Relaxed structures: CaO3

In CaO3, every Ca atom was replaced by Sr or Ba. Each began in the structure of CaO3, and the atoms and the lattice relaxed within its symmetry.

CaO3 (Aea2), relaxed in LDA (Quantum ESPRESSO):
{"group": "Aea2", "cell": {"a": 5.491, "b": 6.038, "c": 5.463}, "sites": [["Ca", "4a", 0, 0, 0.0032], ["O", "4a", 0, 0, 0.4663], ["O", "8b", 0.1306, 0.1498, 0.6235]]}

CaO3 (Aea2), relaxed in vdW-DF3-opt2 (Quantum ESPRESSO):
{"group": "Aea2", "cell": {"a": 5.653, "b": 6.08, "c": 5.608}, "sites": [["Ca", "4a", 0, 0, 0.0001], ["O", "4a", 0, 0, 0.4674], ["O", "8b", 0.1343, 0.149, 0.6245]]}

CaO3 (Aea2), relaxed in optB88-vdW (SIESTA):
{"group": "Aea2", "cell": {"a": 5.722, "b": 6.066, "c": 5.667}, "sites": [["Ca", "4a", 0, 0, 0.9979], ["O", "4a", 0, 0, 0.4684], ["O", "8b", 0.137, 0.149, 0.6251]]}

SrO3 (Aea2), relaxed in LDA (Quantum ESPRESSO) (doubtful: it relaxed to a cell whose proportions differ from the given one's by over 8%):
{"group": "Aea2", "cell": {"a": 5.66, "b": 6.506, "c": 5.79}, "sites": [["O", "4a", 0, 0, 0.4724], ["O", "8b", 0.1165, 0.147, 0.6196], ["Sr", "4a", 0, 0, 0.005]]}

SrO3 (Aea2), relaxed in vdW-DF3-opt2 (Quantum ESPRESSO):
{"group": "Aea2", "cell": {"a": 5.866, "b": 6.527, "c": 5.937}, "sites": [["O", "4a", 0, 0, 0.4734], ["O", "8b", 0.1226, 0.1455, 0.6207], ["Sr", "4a", 0, 0, 0.0018]]}

SrO3 (Aea2), relaxed in optB88-vdW (SIESTA):
{"group": "Aea2", "cell": {"a": 5.998, "b": 6.476, "c": 6.0}, "sites": [["O", "4a", 0, 0, 0.4743], ["O", "8b", 0.1275, 0.1441, 0.6213], ["Sr", "4a", 0, 0, 0.9995]]}

BaO3 (Aea2), relaxed in LDA (Quantum ESPRESSO):
{"group": "Aea2", "cell": {"a": 5.701, "b": 7.171, "c": 6.171}, "sites": [["Ba", "4a", 0, 0, 0.0111], ["O", "4a", 0, 0, 0.4775], ["O", "8b", 0.0887, 0.1463, 0.614]]}

BaO3 (Aea2), relaxed in vdW-DF3-opt2 (Quantum ESPRESSO):
{"group": "Aea2", "cell": {"a": 5.88, "b": 7.236, "c": 6.307}, "sites": [["Ba", "4a", 0, 0, 0.008], ["O", "4a", 0, 0, 0.4781], ["O", "8b", 0.0954, 0.1457, 0.6152]]}

BaO3 (Aea2), relaxed in optB88-vdW (SIESTA):
{"group": "Aea2", "cell": {"a": 5.946, "b": 7.236, "c": 6.346}, "sites": [["Ba", "4a", 0, 0, 0.0057], ["O", "4a", 0, 0, 0.4785], ["O", "8b", 0.0992, 0.1462, 0.6162]]}

SrO3 (Aea2), held on the lattice of CaO3, relaxed in HSE06 (VASP):
{"group": "Aea2", "cell": {"a": 5.788, "b": 6.052, "c": 5.614}, "sites": [["O", "4a", 0, 0, 0.4704], ["O", "8b", 0.1299, 0.1419, 0.6212], ["Sr", "4a", 0, 0, 0.0036]]}

SrO3 (Aea2), held on the lattice of CaO3, relaxed in PBEsol (VASP):
{"group": "Aea2", "cell": {"a": 5.654, "b": 6.052, "c": 5.595}, "sites": [["O", "4a", 0, 0, 0.4694], ["O", "8b", 0.1298, 0.1475, 0.6233], ["Sr", "4a", 0, 0, 0.0004]]}

SrO3 (Aea2), held on the lattice of CaO3, relaxed in r2SCAN (VASP):
{"group": "Aea2", "cell": {"a": 5.672, "b": 6.106, "c": 5.607}, "sites": [["O", "4a", 0, 0, 0.469], ["O", "8b", 0.1288, 0.1478, 0.6232], ["Sr", "4a", 0, 0, 0.0011]]}

SrO3 (Aea2), held on the lattice of CaO3, relaxed in LDA (Quantum ESPRESSO):
{"group": "Aea2", "cell": {"a": 5.491, "b": 6.037, "c": 5.463}, "sites": [["O", "4a", 0, 0, 0.4674], ["O", "8b", 0.1263, 0.1508, 0.6235], ["Sr", "4a", 0, 0, 0.002]]}

SrO3 (Aea2), held on the lattice of CaO3, relaxed in vdW-DF3-opt2 (Quantum ESPRESSO):
{"group": "Aea2", "cell": {"a": 5.653, "b": 6.08, "c": 5.609}, "sites": [["O", "4a", 0, 0, 0.4683], ["O", "8b", 0.1309, 0.1496, 0.6245], ["Sr", "4a", 0, 0, 0.9992]]}

SrO3 (Aea2), held on the lattice of CaO3, relaxed in optB88-vdW (SIESTA):
{"group": "Aea2", "cell": {"a": 5.722, "b": 6.066, "c": 5.667}, "sites": [["O", "4a", 0, 0, 0.4689], ["O", "8b", 0.134, 0.1489, 0.6251], ["Sr", "4a", 0, 0, 0.9974]]}
